Relaxed structures: Ru5Pt4

Films of Ru5Pt4 were cut with (100) or (110) faces. Each has the bulk's composition, and bare surfaces. Indices refer to the conventional cell of the ordered crystal (I4/mmm). On the cubic axes of the simpler crystal in which Ru and Pt aren't told apart, (100) is of the type {110} and (110) is of the type {100}. The in-plane lattice was held at the bulk's, and all atoms relaxed.

The (100) surface of Ru5Pt4 (I4/mmm), 8.1 Å film, relaxed in r2SCAN:
18
Lattice="3.8361 0 0 0 8.1803 0 0 0 19.9148" pbc="T T F"
Pt 0 0 6.595
Ru 0 2.846 6.75
Ru 0 5.334 6.75
Ru 1.918 4.09 7.787
Pt 1.918 1.404 7.876
Pt 1.918 6.776 7.876
Ru 0 2.725 9.244
Ru 0 5.455 9.244
Pt 0 0 9.388
Pt 1.918 4.09 10.527
Ru 1.918 1.365 10.671
Ru 1.918 6.815 10.671
Pt 0 2.686 12.039
Pt 0 5.494 12.039
Ru 0 0 12.128
Ru 1.918 1.244 13.165
Ru 1.918 6.936 13.165
Pt 1.918 4.09 13.32

The (100) surface of Ru5Pt4 (I4/mmm), 8.1 Å film, relaxed in PBEsol:
18
Lattice="3.8186 0 0 0 8.1374 0 0 0 19.9148" pbc="T T F"
Pt 0 0 6.621
Ru 0 2.827 6.757
Ru 0 5.311 6.757
Ru 1.909 4.069 7.826
Pt 1.909 1.4 7.891
Pt 1.909 6.737 7.891
Ru 0 2.72 9.251
Ru 0 5.417 9.251
Pt 0 0 9.379
Pt 1.909 4.069 10.536
Ru 1.909 1.348 10.664
Ru 1.909 6.789 10.664
Pt 0 2.669 12.024
Pt 0 5.469 12.024
Ru 0 0 12.089
Ru 1.909 1.242 13.157
Ru 1.909 6.895 13.157
Pt 1.909 4.069 13.294

The (110) surface of Ru5Pt4 (I4/mmm), 11.5 Å film, relaxed in r2SCAN:
18
Lattice="6.0941 0.0029 0 -1.2091 3.6406 0 0 0 22.4914" pbc="T T F"
Pt 3.667 1.218 6.521
Pt 1.218 2.426 6.521
Ru 0 0 6.608
Ru -0.605 1.82 8.318
Ru 1.761 0.585 8.354
Ru 3.124 3.059 8.354
Ru 0 0 10.219
Pt 3.709 1.232 10.235
Pt 1.176 2.412 10.235
Pt 1.78 0.591 12.256
Ru -0.605 1.82 12.272
Pt 3.105 3.052 12.256
Ru 3.729 1.238 14.137
Ru 1.156 2.405 14.137
Ru 0 0 14.173
Ru -0.605 1.82 15.884
Pt 1.823 0.605 15.97
Pt 3.062 3.038 15.97

The (110) surface of Ru5Pt4 (I4/mmm), 11.5 Å film, relaxed in PBEsol:
18
Lattice="6.0625 0.0016 0 -1.2036 3.624 0 0 0 22.4914" pbc="T T F"
Pt 3.647 1.211 6.546
Pt 1.212 2.414 6.546
Ru 0 0 6.622
Ru -0.602 1.812 8.333
Ru 1.756 0.583 8.367
Ru 3.103 3.042 8.367
Ru 0 0 10.232
Pt 3.687 1.225 10.241
Pt 1.172 2.401 10.241
Pt 1.773 0.589 12.25
Ru -0.602 1.812 12.259
Pt 3.086 3.037 12.25
Ru 3.704 1.23 14.124
Ru 1.154 2.395 14.124
Ru 0 0 14.158
Pt 1.813 0.602 15.946
Ru -0.602 1.812 15.869
Pt 3.046 3.023 15.946
